Relaxed structures: AuCu3

In AuCu3, every Cu atom was replaced by Li, Ti or Ni. Each began in the structure of AuCu3, and the atoms and the lattice relaxed within its symmetry.

AuCu3 (Pm-3m), relaxed in LDA (Quantum ESPRESSO):
{"group": "Pm-3m", "cell": {"a": 3.668}, "sites": [["Au", "1a", 0, 0, 0], ["Cu", "3c", 0, 0.5, 0.5]]}

AuCu3 (Pm-3m), relaxed in MS-B86bl (VASP):
{"group": "Pm-3m", "cell": {"a": 3.723}, "sites": [["Au", "1a", 0, 0, 0], ["Cu", "3c", 0, 0.5, 0.5]]}

AuLi3 (Pm-3m), relaxed in r2SCAN (our DFT code):
{"group": "Pm-3m", "cell": {"a": 3.954}, "sites": [["Au", "1a", 0, 0, 0], ["Li", "3c", 0, 0.5, 0.5]]}

AuLi3 (Pm-3m), relaxed in PBEsol (our DFT code):
{"group": "Pm-3m", "cell": {"a": 3.926}, "sites": [["Au", "1a", 0, 0, 0], ["Li", "3c", 0, 0.5, 0.5]]}

AuLi3 (Pm-3m), relaxed in SCAN (VASP):
{"group": "Pm-3m", "cell": {"a": 3.9}, "sites": [["Au", "1a", 0, 0, 0], ["Li", "3c", 0, 0.5, 0.5]]}

AuLi3 (Pm-3m), relaxed in MS-B86bl (VASP):
{"group": "Pm-3m", "cell": {"a": 3.972}, "sites": [["Au", "1a", 0, 0, 0], ["Li", "3c", 0, 0.5, 0.5]]}

AuLi3 (Pm-3m), relaxed in HISS (our DFT code):
{"group": "Pm-3m", "cell": {"a": 3.997}, "sites": [["Au", "1a", 0, 0, 0], ["Li", "3c", 0, 0.5, 0.5]]}

AuLi3 (Pm-3m), relaxed in HSE06 (our DFT code):
{"group": "Pm-3m", "cell": {"a": 3.975}, "sites": [["Au", "1a", 0, 0, 0], ["Li", "3c", 0, 0.5, 0.5]]}

AuTi3 (Pm-3m), relaxed in SCAN (VASP):
{"group": "Pm-3m", "cell": {"a": 4.035}, "sites": [["Au", "1a", 0, 0, 0], ["Ti", "3c", 0, 0.5, 0.5]]}

AuTi3 (Pm-3m), relaxed in MS-B86bl (VASP):
{"group": "Pm-3m", "cell": {"a": 4.06}, "sites": [["Au", "1a", 0, 0, 0], ["Ti", "3c", 0, 0.5, 0.5]]}

AuTi3 (Pm-3m), relaxed in HISS (our DFT code):
{"group": "Pm-3m", "cell": {"a": 4.048}, "sites": [["Au", "1a", 0, 0, 0], ["Ti", "3c", 0, 0.5, 0.5]]}

AuTi3 (Pm-3m), relaxed in HSE06 (our DFT code):
{"group": "Pm-3m", "cell": {"a": 4.054}, "sites": [["Au", "1a", 0, 0, 0], ["Ti", "3c", 0, 0.5, 0.5]]}

AuNi3 (Pm-3m), spin-polarized, relaxed in r2SCAN (our DFT code):
{"group": "Pm-3m", "cell": {"a": 3.664}, "sites": [["Au", "1a", 0, 0, 0], ["Ni", "3c", 0, 0.5, 0.5]]}

AuNi3 (Pm-3m), spin-polarized, relaxed in LDA (Quantum ESPRESSO):
{"group": "Pm-3m", "cell": {"a": 3.602}, "sites": [["Au", "1a", 0, 0, 0], ["Ni", "3c", 0, 0.5, 0.5]]}

AuNi3 (Pm-3m), spin-polarized, relaxed in SCAN (VASP):
{"group": "Pm-3m", "cell": {"a": 3.642}, "sites": [["Au", "1a", 0, 0, 0], ["Ni", "3c", 0, 0.5, 0.5]]}

AuNi3 (Pm-3m), spin-polarized, relaxed in MS-B86bl (VASP):
{"group": "Pm-3m", "cell": {"a": 3.654}, "sites": [["Au", "1a", 0, 0, 0], ["Ni", "3c", 0, 0.5, 0.5]]}

AuNi3 (Pm-3m), spin-polarized, relaxed in HISS (our DFT code):
{"group": "Pm-3m", "cell": {"a": 3.692}, "sites": [["Au", "1a", 0, 0, 0], ["Ni", "3c", 0, 0.5, 0.5]]}

AuNi3 (Pm-3m), spin-polarized, relaxed in HSE06 (our DFT code):
{"group": "Pm-3m", "cell": {"a": 3.697}, "sites": [["Au", "1a", 0, 0, 0], ["Ni", "3c", 0, 0.5, 0.5]]}

AuNi3 (Pm-3m), held on the lattice of AuCu3, spin-polarized, relaxed in r2SCAN (our DFT code):
{"group": "Pm-3m", "cell": {"a": 3.735}, "sites": [["Au", "1a", 0, 0, 0], ["Ni", "3c", 0, 0.5, 0.5]]}

AuNi3 (Pm-3m), held on the lattice of AuCu3, spin-polarized, relaxed in PBEsol (our DFT code):
{"group": "Pm-3m", "cell": {"a": 3.714}, "sites": [["Au", "1a", 0, 0, 0], ["Ni", "3c", 0, 0.5, 0.5]]}

AuNi3 (Pm-3m), held on the lattice of AuCu3, spin-polarized, relaxed in SCAN (VASP):
{"group": "Pm-3m", "cell": {"a": 3.707}, "sites": [["Au", "1a", 0, 0, 0], ["Ni", "3c", 0, 0.5, 0.5]]}

AuNi3 (Pm-3m), held on the lattice of AuCu3, spin-polarized, relaxed in MS-B86bl (VASP):
{"group": "Pm-3m", "cell": {"a": 3.723}, "sites": [["Au", "1a", 0, 0, 0], ["Ni", "3c", 0, 0.5, 0.5]]}

AuNi3 (Pm-3m), held on the lattice of AuCu3, spin-polarized, relaxed in HISS (our DFT code):
{"group": "Pm-3m", "cell": {"a": 3.768}, "sites": [["Au", "1a", 0, 0, 0], ["Ni", "3c", 0, 0.5, 0.5]]}

AuNi3 (Pm-3m), held on the lattice of AuCu3, spin-polarized, relaxed in HSE06 (our DFT code):
{"group": "Pm-3m", "cell": {"a": 3.771}, "sites": [["Au", "1a", 0, 0, 0], ["Ni", "3c", 0, 0.5, 0.5]]}
